Relaxed structures: Ta5Se4

In Ta5Se4, every Ta atom was replaced by Ti or V. Each began in the structure of Ta5Se4, and the atoms and the lattice relaxed within its symmetry.

Ta5Se4 (I4/m), relaxed in PBEsol (our DFT code):
{"group": "I4/m", "cell": {"a": 9.868, "c": 3.347}, "sites": [["Se", "8h", 0.0563, 0.2864, 0], ["Ta", "2a", 0, 0, 0], ["Ta", "8h", 0.1273, 0.8035, 0.5]]}

Ta5Se4 (I4/m), relaxed in GAM (VASP):
{"group": "I4/m", "cell": {"a": 9.947, "c": 3.342}, "sites": [["Se", "8h", 0.0526, 0.2901, 0], ["Ta", "2a", 0, 0, 0], ["Ta", "8h", 0.1334, 0.8083, 0.5]]}

Ta5Se4 (I4/m), relaxed in LDA (VASP):
{"group": "I4/m", "cell": {"a": 9.817, "c": 3.337}, "sites": [["Se", "8h", 0.0565, 0.2863, 0], ["Ta", "2a", 0, 0, 0], ["Ta", "8h", 0.1268, 0.8035, 0.5]]}

Ti5Se4 (I4/m), relaxed in PBEsol (our DFT code):
{"group": "I4/m", "cell": {"a": 9.592, "c": 3.428}, "sites": [["Se", "8h", 0.0564, 0.2735, 0], ["Ti", "2a", 0, 0, 0], ["Ti", "8h", 0.129, 0.806, 0.5]]}

Ti5Se4 (I4/m), relaxed in GAM (VASP):
{"group": "I4/m", "cell": {"a": 9.773, "c": 3.414}, "sites": [["Se", "8h", 0.0513, 0.2767, 0], ["Ti", "2a", 0, 0, 0], ["Ti", "8h", 0.1318, 0.8086, 0.5]]}

Ti5Se4 (I4/m), relaxed in HSE06 (our DFT code):
{"group": "I4/m", "cell": {"a": 9.607, "c": 3.466}, "sites": [["Se", "8h", 0.0556, 0.2724, 0], ["Ti", "2a", 0, 0, 0], ["Ti", "8h", 0.1312, 0.8059, 0.5]]}

V5Se4 (I4/m), relaxed in PBEsol (our DFT code):
{"group": "I4/m", "cell": {"a": 9.191, "c": 3.267}, "sites": [["Se", "8h", 0.0612, 0.2783, 0], ["V", "2a", 0, 0, 0], ["V", "8h", 0.1202, 0.806, 0.5]]}

V5Se4 (I4/m), relaxed in GAM (VASP):
{"group": "I4/m", "cell": {"a": 9.297, "c": 3.257}, "sites": [["Se", "8h", 0.0573, 0.2808, 0], ["V", "2a", 0, 0, 0], ["V", "8h", 0.124, 0.8086, 0.5]]}

V5Se4 (I4/m), relaxed in LDA (VASP):
{"group": "I4/m", "cell": {"a": 9.134, "c": 3.248}, "sites": [["Se", "8h", 0.0613, 0.2783, 0], ["V", "2a", 0, 0, 0], ["V", "8h", 0.12, 0.8058, 0.5]]}

V5Se4 (I4/m), relaxed in HSE06 (our DFT code):
{"group": "I4/m", "cell": {"a": 9.213, "c": 3.269}, "sites": [["Se", "8h", 0.0632, 0.2783, 0], ["V", "2a", 0, 0, 0], ["V", "8h", 0.1196, 0.8058, 0.5]]}

V5Se4 (I4/m), held on the lattice of Ta5Se4, relaxed in PBEsol (our DFT code):
{"group": "I4/m", "cell": {"a": 9.868, "c": 3.347}, "sites": [["Se", "8h", 0.0738, 0.2647, 0], ["V", "2a", 0, 0, 0], ["V", "8h", 0.1098, 0.814, 0.5]]}

V5Se4 (I4/m), held on the lattice of Ta5Se4, relaxed in GAM (VASP) (doubtful: this method may have relaxed the cell to another structure than the given one):
{"group": "I4/m", "cell": {"a": 9.947, "c": 3.341}, "sites": [["Se", "8h", 0.0751, 0.2637, 0], ["V", "2a", 0, 0, 0], ["V", "8h", 0.0926, 0.8311, 0.5]]}

V5Se4 (I4/m), held on the lattice of Ta5Se4, relaxed in r2SCAN (our DFT code) (doubtful: this method may have relaxed the cell to another structure than the given one):
{"group": "I4/m", "cell": {"a": 9.924, "c": 3.386}, "sites": [["Se", "8h", 0.0817, 0.2624, 0], ["V", "2a", 0, 0, 0], ["V", "8h", 0.0887, 0.8305, 0.5]]}

V5Se4 (I4/m), held on the lattice of Ta5Se4, relaxed in HSE06 (our DFT code) (doubtful: this method may have relaxed the cell to another structure than the given one):
{"group": "I4/m", "cell": {"a": 9.917, "c": 3.363}, "sites": [["Se", "8h", 0.084, 0.2608, 0], ["V", "2a", 0, 0, 0], ["V", "8h", 0.0852, 0.8332, 0.5]]}
